Relaxed structures: FePt2Ni6

Films of FePt2Ni6 were cut with (001) or (100) faces. Each has the bulk's composition, and bare surfaces. Indices refer to the conventional cell of the ordered crystal (C2/m). The in-plane lattice was held at the bulk's, and all atoms relaxed.

The (100) surface of FePt2Ni6 (C2/m), 7.7 Å film, spin-polarized, relaxed in r2SCAN:
18
Lattice="3.5898 0 0 0 7.7114 0 0 0 19.4227" pbc="T T F"
Pt 0 2.429 6.453
Ni 0 5.052 6.648
Ni 0 7.514 6.665
Ni 1.795 3.838 7.74
Ni 1.795 1.093 7.759
Fe 1.795 6.302 7.808
Pt 0 2.527 9.032
Ni 0 7.522 9.032
Ni 0 5.068 9.086
Ni 1.795 6.237 10.337
Pt 1.795 1.067 10.39
Ni 1.795 3.782 10.39
Fe 0 5.003 11.615
Ni 0 2.501 11.664
Ni 0 7.467 11.683
Ni 1.795 3.791 12.757
Ni 1.795 6.252 12.774
Pt 1.795 1.165 12.97

The (100) surface of FePt2Ni6 (C2/m), 7.7 Å film, spin-polarized, relaxed in PBEsol:
18
Lattice="3.578 0 0 0 7.6445 0 0 0 19.4227" pbc="T T F"
Pt 0 2.442 6.479
Ni 0 5.044 6.685
Ni 0 7.475 6.683
Ni 1.789 1.092 7.763
Ni 1.789 3.803 7.778
Fe 1.789 6.248 7.812
Pt 0 2.496 9.049
Ni 0 7.45 9.039
Ni 0 5.021 9.089
Ni 1.789 6.186 10.334
Pt 1.789 1.066 10.373
Ni 1.789 3.757 10.384
Fe 0 4.959 11.611
Ni 0 7.404 11.645
Ni 0 2.47 11.659
Ni 1.789 3.732 12.74
Ni 1.789 6.163 12.738
Pt 1.789 1.12 12.944
